DyCo4B (P6/mmm)

The starting structure is Materials Project mp-1103593.

VASP relaxed the atoms and the lattice in PBE, with PBE PAW potentials (B, Co, Dy_3), a 520 eV cutoff, Gaussian smearing of 0.1 eV and 6×6×4 k-points along the computed cell's own vectors. The spins are collinear and spin–orbit coupling is left out, so no moment has an orbital part. An atom's moment is the part within a sphere round it, so the atoms' moments needn't add up to the cell's. In a test, such moments on V to Ni lay typically 0.2 to 0.4 μB from measured ordered moments. In a test, a search of spin orders like the one below ended with antiparallel spins for three in four known antiferromagnets, and with parallel ones for seven in eight ferromagnets.

Computing times, on virtual CPUs of a shared server
Method | k-points | Work | Runs | Total CPU time
PBE (VASP) | 6×6×4 | 1 cell of 12 atoms, relaxed | 6 | 6.3 h
A total includes any relaxation, mostly from another method's geometry, and further runs for band edges, spin states, other properties or references, whose cells and meshes can differ.

The 4f electrons of Dy are frozen in the core, as in Dy³⁺, so no computed moment includes theirs. By Hund's rules the free ion has 10 μB, from spin and orbit together, and a crystal's field can lower that. The PBE formation energy is against the pure elements, each relaxed by the same method, and has no fitted corrections. In a test on known compounds, such values lay typically 0.05 eV per atom from measured enthalpies, and over 0.18 in one case of ten. It doesn't show whether the crystal is stable against other compounds.

The crystal is hexagonal, P6/mmm (No. 191), with a = 5.005 Å, c = 6.818 Å. These and the sites are of the conventional cell, and the computed one has 12 atoms.

Element | Site | Position | Spin moment in PBE, without the 4f electrons of Dy (μB)
B | 2d | 1/3, 2/3, 1/2 | −0.04
Co | 2c | 1/3, 2/3, 0 | 1.66
Co | 6i | 0, 1/2, 0.2880 | 0.82
Dy | 1a | 0, 0, 0 | −0.22
Dy | 1b | 0, 0, 1/2 | −0.22

Net spin moment of the 12-atom cell, without the 4f electrons of Dy: PBE gives 7.54 μB
Formation energy: PBE gives −0.306 eV/atom
Volume: PBE gives 12.33 Å³ per atom

In PBE the state given has parallel spins, and no gap or one of under 0.1 eV. Its spins started with sizes of 2.5 μB on Co. The crystal was first relaxed from a start with parallel spins, and two other patterns of signs were then tried at that geometry. The first state is the one given. The nearest other had antiparallel spins that cancel, and lay 21 meV per atom of Co above it. An order that wasn't tried may lie lower. The relaxation kept the symmetry of the atoms and their starting spins. Any distortions of under 0.02 Å were then averaged out.